Relaxed structures: C34H44

Hydrostatic pressure was applied to C34H44. The atoms and the lattice relaxed at each pressure.

C34H44 (P-1), relaxed in HSE06+D3 (VASP):
{"group": "P-1", "cell": {"a": 5.34, "b": 8.49, "c": 14.919, "alpha": 102.1, "beta": 98.5, "gamma": 98.6}, "sites": [["C", "2i", 0.0019, 0.0024, 0.368], ["C", "2i", 0.019, 0.5209, 0.6737], ["C", "2i", 0.0749, 0.5174, 0.179], ["C", "2i", 0.0858, 0.5597, 0.774], ["C", "2i", 0.1143, 0.5577, 0.5235], ["C", "2i", 0.1691, 0.0756, 0.3076], ["C", "2i", 0.1735, 0.5932, 0.621], ["C", "2i", 0.2117, 0.5961, 0.3737], ["C", "2i", 0.2283, 0.1238, 0.6894], ["C", "2i", 0.2321, 0.1581, 0.9356], ["C", "2i", 0.2708, 0.631, 0.4703], ["C", "2i", 0.3014, 0.6333, 0.2258], ["C", "2i", 0.3276, 0.6811, 0.8215], ["C", "2i", 0.3327, 0.1776, 0.0385], ["C", "2i", 0.373, 0.6748, 0.3205], ["C", "2i", 0.3919, 0.2002, 0.6292], ["C", "2i", 0.414, 0.701, 0.9254], ["H", "2i", 0.0309, 0.4913, 0.1035], ["H", "2i", 0.0511, 0.0702, 0.9111], ["H", "2i", 0.0609, 0.1372, 0.2621], ["H", "2i", 0.0643, 0.9001, 0.5862], ["H", "2i", 0.1166, 0.9443, 0.4141], ["H", "2i", 0.1608, 0.2193, 0.7361], ["H", "2i", 0.1897, 0.218, 0.0793], ["H", "2i", 0.1986, 0.2743, 0.9201], ["H", "2i", 0.2445, 0.981, 0.2635], ["H", "2i", 0.2677, 0.7427, 0.9643], ["H", "2i", 0.2703, 0.2566, 0.5842], ["H", "2i", 0.3058, 0.8015, 0.8086], ["H", "2i", 0.332, 0.1666, 0.3502], ["H", "2i", 0.3448, 0.0641, 0.734], ["H", "2i", 0.347, 0.6806, 0.6555], ["H", "2i", 0.3582, 0.0584, 0.0519], ["H", "2i", 0.3701, 0.1142, 0.8936], ["H", "2i", 0.4189, 0.6894, 0.1835], ["H", "2i", 0.438, 0.5819, 0.9394], ["H", "2i", 0.4441, 0.7174, 0.5066], ["H", "2i", 0.4528, 0.1023, 0.5813], ["H", "2i", 0.4858, 0.6473, 0.7871]]}

C34H44 (P-1), at 1.5 GPa, relaxed in HSE06+D3 (VASP):
{"group": "P-1", "cell": {"a": 5.183, "b": 8.169, "c": 14.439, "alpha": 101.64, "beta": 98.18, "gamma": 96.97}, "sites": [["C", "2i", 0.0084, 0.5191, 0.678], ["C", "2i", 0.0258, 0.0107, 0.3679], ["C", "2i", 0.0712, 0.5572, 0.7811], ["C", "2i", 0.0933, 0.522, 0.1706], ["C", "2i", 0.1154, 0.5579, 0.5243], ["C", "2i", 0.1692, 0.5933, 0.6245], ["C", "2i", 0.1969, 0.0849, 0.3052], ["C", "2i", 0.2071, 0.1147, 0.6914], ["C", "2i", 0.214, 0.1501, 0.9316], ["C", "2i", 0.2231, 0.5985, 0.3709], ["C", "2i", 0.2785, 0.633, 0.4701], ["C", "2i", 0.3125, 0.6827, 0.828], ["C", "2i", 0.3213, 0.6396, 0.2191], ["C", "2i", 0.3315, 0.1754, 0.0363], ["C", "2i", 0.3766, 0.1938, 0.6304], ["C", "2i", 0.389, 0.6797, 0.3164], ["C", "2i", 0.4105, 0.7023, 0.934], ["H", "2i", 0.0296, 0.0618, 0.9118], ["H", "2i", 0.0445, 0.8882, 0.585], ["H", "2i", 0.0522, 0.4961, 0.0928], ["H", "2i", 0.088, 0.1534, 0.2596], ["H", "2i", 0.1353, 0.2131, 0.7397], ["H", "2i", 0.1425, 0.9479, 0.4152], ["H", "2i", 0.1742, 0.2689, 0.9133], ["H", "2i", 0.192, 0.2216, 0.0816], ["H", "2i", 0.253, 0.254, 0.5835], ["H", "2i", 0.2657, 0.7477, 0.9774], ["H", "2i", 0.272, 0.986, 0.2586], ["H", "2i", 0.2816, 0.8072, 0.8151], ["H", "2i", 0.3255, 0.0496, 0.7368], ["H", "2i", 0.3435, 0.6814, 0.6603], ["H", "2i", 0.3494, 0.0996, 0.886], ["H", "2i", 0.3644, 0.1739, 0.3485], ["H", "2i", 0.3649, 0.0538, 0.0526], ["H", "2i", 0.4425, 0.5794, 0.949], ["H", "2i", 0.4431, 0.6978, 0.1759], ["H", "2i", 0.4454, 0.0933, 0.5818], ["H", "2i", 0.4531, 0.7201, 0.5076], ["H", "2i", 0.4746, 0.6494, 0.7907]]}

C34H44 (P-1), at 1.5 GPa, relaxed in r2SCAN+D3(BJ) (our DFT code):
{"group": "P-1", "cell": {"a": 5.127, "b": 8.117, "c": 14.445, "alpha": 101.92, "beta": 98.3, "gamma": 96.0}, "sites": [["C", "2i", 0.0094, 0.5197, 0.6784], ["C", "2i", 0.0276, 0.0094, 0.3689], ["C", "2i", 0.0719, 0.5584, 0.7814], ["C", "2i", 0.0933, 0.5205, 0.17], ["C", "2i", 0.116, 0.5584, 0.5244], ["C", "2i", 0.1703, 0.594, 0.6248], ["C", "2i", 0.1989, 0.0834, 0.3062], ["C", "2i", 0.2051, 0.116, 0.6912], ["C", "2i", 0.2116, 0.1486, 0.9304], ["C", "2i", 0.2231, 0.5986, 0.3707], ["C", "2i", 0.2791, 0.6335, 0.4702], ["C", "2i", 0.3138, 0.684, 0.8284], ["C", "2i", 0.3209, 0.6386, 0.2183], ["C", "2i", 0.3289, 0.1733, 0.0354], ["C", "2i", 0.3758, 0.1945, 0.6304], ["C", "2i", 0.3889, 0.6792, 0.3162], ["C", "2i", 0.4125, 0.7038, 0.9346], ["H", "2i", 0.0264, 0.0609, 0.9098], ["H", "2i", 0.0457, 0.8889, 0.5839], ["H", "2i", 0.052, 0.4936, 0.0922], ["H", "2i", 0.0857, 0.1508, 0.26], ["H", "2i", 0.131, 0.2152, 0.7397], ["H", "2i", 0.1456, 0.9455, 0.4162], ["H", "2i", 0.1712, 0.2687, 0.9125], ["H", "2i", 0.1866, 0.22, 0.0806], ["H", "2i", 0.2504, 0.2551, 0.5832], ["H", "2i", 0.265, 0.7498, 0.9779], ["H", "2i", 0.2768, 0.9831, 0.2601], ["H", "2i", 0.2808, 0.8091, 0.8152], ["H", "2i", 0.3244, 0.0496, 0.7366], ["H", "2i", 0.3441, 0.6827, 0.6607], ["H", "2i", 0.3501, 0.0974, 0.8852], ["H", "2i", 0.3655, 0.0511, 0.0516], ["H", "2i", 0.3657, 0.1734, 0.3492], ["H", "2i", 0.4428, 0.6967, 0.1753], ["H", "2i", 0.4456, 0.0924, 0.5817], ["H", "2i", 0.4473, 0.5802, 0.9495], ["H", "2i", 0.4537, 0.7208, 0.5081], ["H", "2i", 0.4784, 0.6498, 0.7913]]}

C34H44 (P-1), at 3 GPa, relaxed in HSE06+D3 (VASP):
{"group": "P-1", "cell": {"a": 5.057, "b": 7.959, "c": 14.125, "alpha": 100.14, "beta": 98.53, "gamma": 96.24}, "sites": [["C", "2i", 0.0053, 0.4827, 0.3197], ["C", "2i", 0.0513, 0.5552, 0.785], ["C", "2i", 0.0618, 0.0145, 0.3682], ["C", "2i", 0.1179, 0.557, 0.525], ["C", "2i", 0.1201, 0.5255, 0.1662], ["C", "2i", 0.1662, 0.5906, 0.6268], ["C", "2i", 0.1776, 0.1081, 0.6913], ["C", "2i", 0.2027, 0.1468, 0.9316], ["C", "2i", 0.2402, 0.5996, 0.3701], ["C", "2i", 0.2408, 0.0833, 0.3028], ["C", "2i", 0.2909, 0.6326, 0.471], ["C", "2i", 0.2917, 0.6846, 0.8318], ["C", "2i", 0.3371, 0.1739, 0.0367], ["C", "2i", 0.3493, 0.6444, 0.2162], ["C", "2i", 0.3508, 0.1906, 0.6296], ["C", "2i", 0.3983, 0.7044, 0.9394], ["C", "2i", 0.413, 0.6826, 0.3154], ["H", "2i", 0.0058, 0.8793, 0.5855], ["H", "2i", 0.0142, 0.0588, 0.9159], ["H", "2i", 0.084, 0.4997, 0.0872], ["H", "2i", 0.1041, 0.2078, 0.7401], ["H", "2i", 0.1569, 0.1834, 0.2695], ["H", "2i", 0.158, 0.2678, 0.911], ["H", "2i", 0.1749, 0.9467, 0.4179], ["H", "2i", 0.2019, 0.2241, 0.0849], ["H", "2i", 0.2245, 0.2542, 0.5811], ["H", "2i", 0.2509, 0.8107, 0.8168], ["H", "2i", 0.2548, 0.7535, 0.9846], ["H", "2i", 0.2666, 0.9804, 0.2443], ["H", "2i", 0.2984, 0.0386, 0.7377], ["H", "2i", 0.334, 0.0922, 0.8833], ["H", "2i", 0.3463, 0.6749, 0.6637], ["H", "2i", 0.375, 0.0504, 0.0556], ["H", "2i", 0.4236, 0.0899, 0.5806], ["H", "2i", 0.4331, 0.579, 0.9566], ["H", "2i", 0.4406, 0.1367, 0.3433], ["H", "2i", 0.4588, 0.6538, 0.7941], ["H", "2i", 0.4684, 0.7187, 0.5103], ["H", "2i", 0.4762, 0.7045, 0.1729]]}

C34H44 (P-1), at 3 GPa, relaxed in rVV10 (our DFT code):
{"group": "P-1", "cell": {"a": 5.056, "b": 7.942, "c": 14.173, "alpha": 99.98, "beta": 98.91, "gamma": 95.6}, "sites": [["C", "2i", 0.007, 0.4824, 0.3189], ["C", "2i", 0.0493, 0.5557, 0.786], ["C", "2i", 0.0674, 0.0161, 0.369], ["C", "2i", 0.1186, 0.557, 0.5254], ["C", "2i", 0.123, 0.5253, 0.165], ["C", "2i", 0.1662, 0.5905, 0.6275], ["C", "2i", 0.1725, 0.1075, 0.691], ["C", "2i", 0.1974, 0.1443, 0.9297], ["C", "2i", 0.2433, 0.5995, 0.37], ["C", "2i", 0.2473, 0.0842, 0.3032], ["C", "2i", 0.2897, 0.6861, 0.8331], ["C", "2i", 0.2933, 0.6325, 0.4716], ["C", "2i", 0.3343, 0.1722, 0.0353], ["C", "2i", 0.347, 0.1899, 0.6292], ["C", "2i", 0.3526, 0.6441, 0.2153], ["C", "2i", 0.3996, 0.706, 0.9412], ["C", "2i", 0.4165, 0.6823, 0.3153], ["H", "2i", 0.0027, 0.8765, 0.5854], ["H", "2i", 0.0077, 0.0567, 0.9145], ["H", "2i", 0.0867, 0.4993, 0.0856], ["H", "2i", 0.0979, 0.2082, 0.7396], ["H", "2i", 0.1519, 0.2663, 0.9084], ["H", "2i", 0.1618, 0.1851, 0.2689], ["H", "2i", 0.1824, 0.9483, 0.4197], ["H", "2i", 0.1984, 0.2242, 0.0834], ["H", "2i", 0.2193, 0.2532, 0.5794], ["H", "2i", 0.2461, 0.8133, 0.8179], ["H", "2i", 0.256, 0.756, 0.9869], ["H", "2i", 0.2745, 0.9798, 0.2452], ["H", "2i", 0.2945, 0.0373, 0.7381], ["H", "2i", 0.329, 0.0878, 0.8816], ["H", "2i", 0.347, 0.6745, 0.6647], ["H", "2i", 0.3738, 0.048, 0.0552], ["H", "2i", 0.4218, 0.0877, 0.5808], ["H", "2i", 0.4363, 0.5795, 0.9588], ["H", "2i", 0.4477, 0.1379, 0.3441], ["H", "2i", 0.4584, 0.6557, 0.7955], ["H", "2i", 0.4711, 0.7186, 0.5114], ["H", "2i", 0.4797, 0.7044, 0.172]]}

C34H44 (P-1), at 3 GPa, relaxed in r2SCAN+D3(BJ) (our DFT code):
{"group": "P-1", "cell": {"a": 5.012, "b": 7.934, "c": 14.119, "alpha": 100.31, "beta": 98.57, "gamma": 95.55}, "sites": [["C", "2i", 0.0056, 0.4822, 0.3193], ["C", "2i", 0.0508, 0.5564, 0.7854], ["C", "2i", 0.0648, 0.0131, 0.3688], ["C", "2i", 0.1186, 0.5571, 0.5252], ["C", "2i", 0.1213, 0.5238, 0.1654], ["C", "2i", 0.1669, 0.5907, 0.627], ["C", "2i", 0.174, 0.1099, 0.6917], ["C", "2i", 0.2012, 0.1452, 0.9308], ["C", "2i", 0.2416, 0.5992, 0.3699], ["C", "2i", 0.2462, 0.0816, 0.3037], ["C", "2i", 0.2913, 0.6862, 0.8321], ["C", "2i", 0.2924, 0.6325, 0.4711], ["C", "2i", 0.3358, 0.172, 0.0363], ["C", "2i", 0.3488, 0.1915, 0.63], ["C", "2i", 0.3508, 0.6427, 0.2152], ["C", "2i", 0.3986, 0.7064, 0.9398], ["C", "2i", 0.4146, 0.6815, 0.315], ["H", "2i", 0.0068, 0.8805, 0.5853], ["H", "2i", 0.0123, 0.0575, 0.9148], ["H", "2i", 0.085, 0.4969, 0.0862], ["H", "2i", 0.0981, 0.2101, 0.7403], ["H", "2i", 0.1554, 0.2668, 0.9105], ["H", "2i", 0.1605, 0.1816, 0.2698], ["H", "2i", 0.1787, 0.9452, 0.4189], ["H", "2i", 0.1988, 0.2229, 0.0845], ["H", "2i", 0.2209, 0.2548, 0.581], ["H", "2i", 0.2484, 0.8125, 0.8167], ["H", "2i", 0.2535, 0.756, 0.9852], ["H", "2i", 0.2742, 0.9776, 0.2455], ["H", "2i", 0.2956, 0.0403, 0.7384], ["H", "2i", 0.335, 0.0906, 0.8829], ["H", "2i", 0.3477, 0.6746, 0.6639], ["H", "2i", 0.3759, 0.0484, 0.0553], ["H", "2i", 0.4231, 0.0898, 0.5812], ["H", "2i", 0.4353, 0.5806, 0.9569], ["H", "2i", 0.4464, 0.135, 0.3445], ["H", "2i", 0.4607, 0.6552, 0.7946], ["H", "2i", 0.4705, 0.7183, 0.5105], ["H", "2i", 0.4784, 0.7024, 0.172]]}

C34H44 (P-1), at 3 GPa, relaxed in r2SCAN+rVV10 (our DFT code):
{"group": "P-1", "cell": {"a": 4.995, "b": 7.945, "c": 14.105, "alpha": 100.07, "beta": 98.6, "gamma": 95.43}, "sites": [["C", "2i", 0.0079, 0.4812, 0.3192], ["C", "2i", 0.0474, 0.5577, 0.7856], ["C", "2i", 0.0687, 0.0119, 0.3688], ["C", "2i", 0.1184, 0.5572, 0.5252], ["C", "2i", 0.1256, 0.5221, 0.165], ["C", "2i", 0.1656, 0.5915, 0.6271], ["C", "2i", 0.1689, 0.1118, 0.6921], ["C", "2i", 0.1991, 0.1458, 0.9318], ["C", "2i", 0.2439, 0.5983, 0.3697], ["C", "2i", 0.2526, 0.0809, 0.3042], ["C", "2i", 0.2874, 0.6881, 0.8321], ["C", "2i", 0.2936, 0.6321, 0.471], ["C", "2i", 0.337, 0.1709, 0.0369], ["C", "2i", 0.3446, 0.1937, 0.6303], ["C", "2i", 0.3554, 0.6409, 0.2148], ["C", "2i", 0.3971, 0.7074, 0.9398], ["C", "2i", 0.4182, 0.6799, 0.3147], ["H", "2i", 0.0062, 0.8821, 0.586], ["H", "2i", 0.0118, 0.0561, 0.9157], ["H", "2i", 0.09, 0.4949, 0.0857], ["H", "2i", 0.0901, 0.2116, 0.7401], ["H", "2i", 0.1483, 0.2676, 0.9125], ["H", "2i", 0.1711, 0.1848, 0.2724], ["H", "2i", 0.1824, 0.9445, 0.4198], ["H", "2i", 0.2005, 0.2207, 0.086], ["H", "2i", 0.2161, 0.2572, 0.5811], ["H", "2i", 0.242, 0.8143, 0.8168], ["H", "2i", 0.2521, 0.7566, 0.9858], ["H", "2i", 0.2755, 0.9785, 0.2444], ["H", "2i", 0.2911, 0.0427, 0.7394], ["H", "2i", 0.3341, 0.0945, 0.8831], ["H", "2i", 0.3466, 0.6756, 0.6638], ["H", "2i", 0.3793, 0.047, 0.0554], ["H", "2i", 0.4198, 0.0922, 0.5816], ["H", "2i", 0.4356, 0.5815, 0.9569], ["H", "2i", 0.4557, 0.1291, 0.3449], ["H", "2i", 0.4577, 0.6583, 0.7943], ["H", "2i", 0.472, 0.7178, 0.5105], ["H", "2i", 0.4841, 0.7, 0.1714]]}

C34H44 (P-1), at 4.5 GPa, relaxed in HSE06+D3 (VASP):
{"group": "P-1", "cell": {"a": 4.98, "b": 7.821, "c": 13.908, "alpha": 99.64, "beta": 98.63, "gamma": 95.48}, "sites": [["C", "2i", 0.0113, 0.4843, 0.3179], ["C", "2i", 0.0428, 0.5534, 0.7881], ["C", "2i", 0.0748, 0.019, 0.3686], ["C", "2i", 0.1187, 0.5568, 0.5256], ["C", "2i", 0.1309, 0.5284, 0.1627], ["C", "2i", 0.1647, 0.5893, 0.6285], ["C", "2i", 0.1652, 0.1041, 0.6917], ["C", "2i", 0.1939, 0.143, 0.9312], ["C", "2i", 0.2473, 0.6012, 0.3693], ["C", "2i", 0.2567, 0.0876, 0.3022], ["C", "2i", 0.2826, 0.685, 0.8345], ["C", "2i", 0.2959, 0.6334, 0.4715], ["C", "2i", 0.3381, 0.1723, 0.0366], ["C", "2i", 0.3405, 0.188, 0.6295], ["C", "2i", 0.3613, 0.6477, 0.2136], ["C", "2i", 0.3948, 0.7065, 0.9432], ["C", "2i", 0.423, 0.685, 0.3142], ["H", "2i", 0.0036, 0.1268, 0.4147], ["H", "2i", 0.0047, 0.0544, 0.9182], ["H", "2i", 0.0888, 0.2048, 0.7409], ["H", "2i", 0.0965, 0.5025, 0.0825], ["H", "2i", 0.1443, 0.2651, 0.9093], ["H", "2i", 0.1782, 0.1952, 0.2711], ["H", "2i", 0.1887, 0.9496, 0.4198], ["H", "2i", 0.2054, 0.2257, 0.0867], ["H", "2i", 0.2126, 0.2538, 0.58], ["H", "2i", 0.2366, 0.8123, 0.8181], ["H", "2i", 0.2522, 0.7586, 0.9897], ["H", "2i", 0.2746, 0.9847, 0.241], ["H", "2i", 0.2878, 0.0326, 0.7391], ["H", "2i", 0.3233, 0.0861, 0.8813], ["H", "2i", 0.3464, 0.6728, 0.6662], ["H", "2i", 0.38, 0.0478, 0.0575], ["H", "2i", 0.4161, 0.0865, 0.58], ["H", "2i", 0.432, 0.5797, 0.962], ["H", "2i", 0.4523, 0.6541, 0.7962], ["H", "2i", 0.4615, 0.1333, 0.3425], ["H", "2i", 0.4743, 0.7195, 0.5116], ["H", "2i", 0.4906, 0.7087, 0.1701]]}

C34H44 (P-1), at 4.5 GPa, relaxed in rVV10 (our DFT code):
{"group": "P-1", "cell": {"a": 4.978, "b": 7.838, "c": 13.955, "alpha": 99.43, "beta": 98.99, "gamma": 94.97}, "sites": [["C", "2i", 0.0132, 0.484, 0.3172], ["C", "2i", 0.0403, 0.5538, 0.789], ["C", "2i", 0.0802, 0.0203, 0.3698], ["C", "2i", 0.1193, 0.5569, 0.5259], ["C", "2i", 0.1346, 0.5281, 0.1615], ["C", "2i", 0.1592, 0.1043, 0.6911], ["C", "2i", 0.1643, 0.5893, 0.6291], ["C", "2i", 0.1903, 0.1403, 0.9293], ["C", "2i", 0.2506, 0.6008, 0.3692], ["C", "2i", 0.2636, 0.088, 0.303], ["C", "2i", 0.2798, 0.6865, 0.8357], ["C", "2i", 0.2983, 0.6331, 0.4721], ["C", "2i", 0.3354, 0.1714, 0.0354], ["C", "2i", 0.3359, 0.1883, 0.6289], ["C", "2i", 0.365, 0.6473, 0.2128], ["C", "2i", 0.395, 0.7081, 0.9449], ["C", "2i", 0.4271, 0.6843, 0.3142], ["H", "2i", 0, 0.052, 0.9162], ["H", "2i", 0.0057, 0.1291, 0.4146], ["H", "2i", 0.0803, 0.2053, 0.7397], ["H", "2i", 0.1002, 0.5022, 0.081], ["H", "2i", 0.1397, 0.2625, 0.9061], ["H", "2i", 0.183, 0.1954, 0.2706], ["H", "2i", 0.1962, 0.9521, 0.4225], ["H", "2i", 0.2014, 0.227, 0.0848], ["H", "2i", 0.2064, 0.2536, 0.5783], ["H", "2i", 0.2299, 0.8141, 0.819], ["H", "2i", 0.2524, 0.7614, 0.9918], ["H", "2i", 0.2823, 0.9839, 0.2422], ["H", "2i", 0.2835, 0.0331, 0.7395], ["H", "2i", 0.322, 0.0821, 0.8802], ["H", "2i", 0.3469, 0.6722, 0.6671], ["H", "2i", 0.3777, 0.047, 0.0578], ["H", "2i", 0.4134, 0.086, 0.5799], ["H", "2i", 0.4336, 0.5807, 0.9642], ["H", "2i", 0.4512, 0.6568, 0.7974], ["H", "2i", 0.4699, 0.1337, 0.3435], ["H", "2i", 0.4769, 0.7193, 0.5127], ["H", "2i", 0.4943, 0.7084, 0.1691]]}

C34H44 (P-1), at 4.5 GPa, relaxed in r2SCAN+D3(BJ) (our DFT code):
{"group": "P-1", "cell": {"a": 4.942, "b": 7.804, "c": 13.894, "alpha": 99.69, "beta": 98.65, "gamma": 94.96}, "sites": [["C", "2i", 0.0123, 0.4838, 0.3174], ["C", "2i", 0.0412, 0.5545, 0.7886], ["C", "2i", 0.079, 0.0177, 0.3694], ["C", "2i", 0.1192, 0.557, 0.5257], ["C", "2i", 0.1337, 0.5268, 0.1617], ["C", "2i", 0.1597, 0.1062, 0.692], ["C", "2i", 0.1646, 0.5897, 0.6287], ["C", "2i", 0.1931, 0.1413, 0.9306], ["C", "2i", 0.2494, 0.6008, 0.369], ["C", "2i", 0.2637, 0.0863, 0.3032], ["C", "2i", 0.2807, 0.6869, 0.8348], ["C", "2i", 0.2974, 0.6335, 0.4716], ["C", "2i", 0.3369, 0.1895, 0.6299], ["C", "2i", 0.3372, 0.1706, 0.0364], ["C", "2i", 0.3641, 0.6462, 0.2126], ["C", "2i", 0.3942, 0.7083, 0.9437], ["C", "2i", 0.4258, 0.6838, 0.3137], ["H", "2i", 0.0035, 0.1254, 0.4148], ["H", "2i", 0.0037, 0.0525, 0.9171], ["H", "2i", 0.0803, 0.2071, 0.7407], ["H", "2i", 0.0994, 0.4999, 0.0814], ["H", "2i", 0.1422, 0.2638, 0.9087], ["H", "2i", 0.1842, 0.1943, 0.2719], ["H", "2i", 0.1932, 0.9483, 0.4211], ["H", "2i", 0.2029, 0.2249, 0.0864], ["H", "2i", 0.2079, 0.255, 0.5799], ["H", "2i", 0.2318, 0.8143, 0.8182], ["H", "2i", 0.2506, 0.7607, 0.9906], ["H", "2i", 0.2822, 0.983, 0.242], ["H", "2i", 0.2829, 0.0349, 0.7399], ["H", "2i", 0.3258, 0.0849, 0.8812], ["H", "2i", 0.3469, 0.673, 0.6663], ["H", "2i", 0.3806, 0.0462, 0.0575], ["H", "2i", 0.4142, 0.0871, 0.5807], ["H", "2i", 0.433, 0.581, 0.9621], ["H", "2i", 0.4522, 0.6565, 0.7965], ["H", "2i", 0.4698, 0.1309, 0.3436], ["H", "2i", 0.4763, 0.7195, 0.5118], ["H", "2i", 0.4942, 0.7068, 0.1689]]}

C34H44 (P-1), at 4.5 GPa, relaxed in r2SCAN+rVV10 (our DFT code):
{"group": "P-1", "cell": {"a": 4.936, "b": 7.807, "c": 13.897, "alpha": 99.65, "beta": 98.61, "gamma": 94.89}, "sites": [["C", "2i", 0.0132, 0.4838, 0.3175], ["C", "2i", 0.0399, 0.5547, 0.7884], ["C", "2i", 0.0808, 0.0174, 0.3693], ["C", "2i", 0.1193, 0.5568, 0.5257], ["C", "2i", 0.1357, 0.5261, 0.1617], ["C", "2i", 0.1574, 0.1068, 0.6922], ["C", "2i", 0.1645, 0.5895, 0.6287], ["C", "2i", 0.1927, 0.1419, 0.9313], ["C", "2i", 0.2504, 0.6005, 0.369], ["C", "2i", 0.2662, 0.0861, 0.3032], ["C", "2i", 0.2792, 0.6874, 0.8346], ["C", "2i", 0.2983, 0.6331, 0.4716], ["C", "2i", 0.3351, 0.19, 0.6299], ["C", "2i", 0.338, 0.1703, 0.0369], ["C", "2i", 0.3663, 0.6455, 0.2126], ["C", "2i", 0.3933, 0.7087, 0.9434], ["C", "2i", 0.4273, 0.6834, 0.3137], ["H", "2i", 0.0037, 0.0524, 0.9176], ["H", "2i", 0.004, 0.1252, 0.4146], ["H", "2i", 0.0768, 0.2077, 0.7407], ["H", "2i", 0.1022, 0.4987, 0.0814], ["H", "2i", 0.1401, 0.2648, 0.91], ["H", "2i", 0.1881, 0.1957, 0.2728], ["H", "2i", 0.1951, 0.9484, 0.4215], ["H", "2i", 0.2039, 0.2241, 0.0874], ["H", "2i", 0.2059, 0.2557, 0.5798], ["H", "2i", 0.2295, 0.8148, 0.8179], ["H", "2i", 0.2497, 0.7611, 0.9907], ["H", "2i", 0.2809, 0.0357, 0.7403], ["H", "2i", 0.2824, 0.9833, 0.2413], ["H", "2i", 0.3259, 0.0868, 0.8814], ["H", "2i", 0.3474, 0.6723, 0.6663], ["H", "2i", 0.3823, 0.0455, 0.0576], ["H", "2i", 0.4125, 0.0875, 0.5807], ["H", "2i", 0.433, 0.5812, 0.962], ["H", "2i", 0.4514, 0.6573, 0.7962], ["H", "2i", 0.4737, 0.1284, 0.3432], ["H", "2i", 0.4776, 0.7189, 0.512], ["H", "2i", 0.4974, 0.7056, 0.1689]]}
